Relaxed structures: SrCu2As2

One point defect at a time was put into SrCu2As2: As-on-Cu antisite; N interstitial. The perfect cell has 25 atoms. Its lattice was held, and the atoms relaxed.

A neutral As-on-Cu antisite in SrCu2As2 (I4/mmm), 25-atom cell, relaxed in PBEsol (VASP):
{"group": "I-4", "cell": {"a": 9.263, "c": 10.784}, "sites": [["As", "2d", 0, 0.5, 0.75], ["As", "4e", 0, 0, 0.3738], ["As", "8g", 0.0999, 0.7089, 0.141], ["As", "8g", 0.1031, 0.7059, 0.8917], ["Cu", "2c", 0, 0.5, 0.25], ["Cu", "8g", 0.091, 0.208, 0.7457], ["Cu", "8g", 0.1101, 0.1923, 0.2512], ["Sr", "2a", 0, 0, 0], ["Sr", "8g", 0.0963, 0.6984, 0.4943]]}

A neutral N interstitial in SrCu2As2 (I4/mmm), 25-atom cell, relaxed in PBEsol (VASP):
26
Lattice="2.0712 -6.2136 5.3918 6.2136 2.0712 -5.3918 6.2136 2.0712 5.3918" pbc="T T T"
Cu 6.17 0.023 -2.775
Cu 8.28 2.106 -2.692
As 6.233 2.075 -1.452
Sr 4.132 -0.085 -0.083
Sr 0.047 -0.001 0.004
Sr 8.285 0 -0.048
As 6.288 -2.077 1.343
As 10.281 2.077 1.343
As 2.071 -2.071 1.389
As 10.499 -2.067 1.391
Cu 4.186 -2.094 2.617
Cu 6.214 -4.142 2.664
Cu 8.281 -2.075 2.711
Cu 6.216 0.012 2.655
Cu 10.354 -0.012 2.655
Cu 8.289 2.075 2.711
As 4.123 -4.146 3.94
As 8.285 0 3.947
As 4.142 -0.068 4.005
As 12.428 0.068 4.005
Sr 6.224 -1.986 5.309
Sr 10.309 -2.07 5.396
N 6.214 -4.142 6.346
As 8.142 -4.147 6.783
Cu 8.29 -2.106 8.092
Cu 6.214 -4.142 8.389
